Relaxed structures: SnSi3Ge4

In SnSi3Ge4, every Si atom was replaced by V, Zr, Hf or Pb. Each began in the structure of SnSi3Ge4, and the atoms and the lattice relaxed within its symmetry.

SnSi3Ge4 (P-43m), relaxed in PBEsol (GPAW):
{"group": "P-43m", "cell": {"a": 5.689}, "sites": [["Ge", "4e", 0.2389, 0.2389, 0.7611], ["Si", "3d", 0, 0, 0.5], ["Sn", "1b", 0.5, 0.5, 0.5]]}

SnSi3Ge4 (P-43m), relaxed in PBE+rVV10L (VASP):
{"group": "P-43m", "cell": {"a": 5.744}, "sites": [["Ge", "4e", 0.2385, 0.2385, 0.7615], ["Si", "3d", 0, 0, 0.5], ["Sn", "1b", 0.5, 0.5, 0.5]]}

SnV3Ge4 (P-43m), spin-polarized, unstable to distortion according to a learned potential, relaxed in PBE+rVV10L (VASP):
{"group": "P-43m", "cell": {"a": 5.806}, "sites": [["Ge", "4e", 0.2257, 0.2257, 0.7743], ["Sn", "1b", 0.5, 0.5, 0.5], ["V", "3d", 0, 0, 0.5]]}

SnV3Ge4 (P-43m), spin-polarized, unstable to distortion according to a learned potential, relaxed in r2SCAN (VASP):
{"group": "P-43m", "cell": {"a": 5.789}, "sites": [["Ge", "4e", 0.2286, 0.2286, 0.7714], ["Sn", "1b", 0.5, 0.5, 0.5], ["V", "3d", 0, 0, 0.5]]}

SnZr3Ge4 (P-43m), unstable to distortion according to a learned potential, relaxed in PBE+rVV10L (VASP):
{"group": "P-43m", "cell": {"a": 6.174}, "sites": [["Ge", "4e", 0.2477, 0.2477, 0.7523], ["Sn", "1b", 0.5, 0.5, 0.5], ["Zr", "3d", 0, 0, 0.5]]}

SnZr3Ge4 (P-43m), unstable to distortion according to a learned potential, relaxed in r2SCAN (VASP):
{"group": "P-43m", "cell": {"a": 6.159}, "sites": [["Ge", "4e", 0.2488, 0.2488, 0.7512], ["Sn", "1b", 0.5, 0.5, 0.5], ["Zr", "3d", 0, 0, 0.5]]}

SnZr3Ge4 (P-43m), unstable to distortion according to a learned potential, relaxed in PBE (CP2K):
{"group": "P-43m", "cell": {"a": 6.212}, "sites": [["Ge", "4e", 0.2465, 0.2465, 0.7535], ["Sn", "1b", 0.5, 0.5, 0.5], ["Zr", "3d", 0, 0, 0.5]]}

SnHf3Ge4 (P-43m), unstable to distortion according to a learned potential, relaxed in PBEsol (GPAW):
{"group": "P-43m", "cell": {"a": 6.085}, "sites": [["Ge", "4e", 0.2467, 0.2467, 0.7533], ["Hf", "3d", 0, 0, 0.5], ["Sn", "1b", 0.5, 0.5, 0.5]]}

SnHf3Ge4 (P-43m), unstable to distortion according to a learned potential, relaxed in PBE+rVV10L (VASP):
{"group": "P-43m", "cell": {"a": 6.146}, "sites": [["Ge", "4e", 0.2456, 0.2456, 0.7544], ["Hf", "3d", 0, 0, 0.5], ["Sn", "1b", 0.5, 0.5, 0.5]]}

SnHf3Ge4 (P-43m), unstable to distortion according to a learned potential, relaxed in r2SCAN (VASP):
{"group": "P-43m", "cell": {"a": 6.114}, "sites": [["Ge", "4e", 0.2464, 0.2464, 0.7536], ["Hf", "3d", 0, 0, 0.5], ["Sn", "1b", 0.5, 0.5, 0.5]]}

SnHf3Ge4 (P-43m), unstable to distortion according to a learned potential, relaxed in PBE (CP2K):
{"group": "P-43m", "cell": {"a": 6.173}, "sites": [["Ge", "4e", 0.2446, 0.2446, 0.7554], ["Hf", "3d", 0, 0, 0.5], ["Sn", "1b", 0.5, 0.5, 0.5]]}

SnPb3Ge4 (P-43m), relaxed in PBE+rVV10L (VASP):
{"group": "P-43m", "cell": {"a": 6.365}, "sites": [["Ge", "4e", 0.2543, 0.2543, 0.7457], ["Pb", "3d", 0, 0, 0.5], ["Sn", "1b", 0.5, 0.5, 0.5]]}

SnPb3Ge4 (P-43m), relaxed in r2SCAN (VASP):
{"group": "P-43m", "cell": {"a": 6.303}, "sites": [["Ge", "4e", 0.2544, 0.2544, 0.7456], ["Pb", "3d", 0, 0, 0.5], ["Sn", "1b", 0.5, 0.5, 0.5]]}

SnPb3Ge4 (P-43m), relaxed in PBE (CP2K):
{"group": "P-43m", "cell": {"a": 6.388}, "sites": [["Ge", "4e", 0.2532, 0.2532, 0.7468], ["Pb", "3d", 0, 0, 0.5], ["Sn", "1b", 0.5, 0.5, 0.5]]}

SnV3Ge4 (P-43m), held on the lattice of SnSi3Ge4, spin-polarized, relaxed in PBEsol (GPAW):
{"group": "P-43m", "cell": {"a": 5.688}, "sites": [["Ge", "4e", 0.2277, 0.2277, 0.7723], ["Sn", "1b", 0.5, 0.5, 0.5], ["V", "3d", 0, 0, 0.5]]}

SnV3Ge4 (P-43m), held on the lattice of SnSi3Ge4, spin-polarized, relaxed in PBE+rVV10L (VASP):
{"group": "P-43m", "cell": {"a": 5.742}, "sites": [["Ge", "4e", 0.2267, 0.2267, 0.7733], ["Sn", "1b", 0.5, 0.5, 0.5], ["V", "3d", 0, 0, 0.5]]}

SnV3Ge4 (P-43m), held on the lattice of SnSi3Ge4, spin-polarized, relaxed in r2SCAN (VASP):
{"group": "P-43m", "cell": {"a": 5.692}, "sites": [["Ge", "4e", 0.2296, 0.2296, 0.7704], ["Sn", "1b", 0.5, 0.5, 0.5], ["V", "3d", 0, 0, 0.5]]}
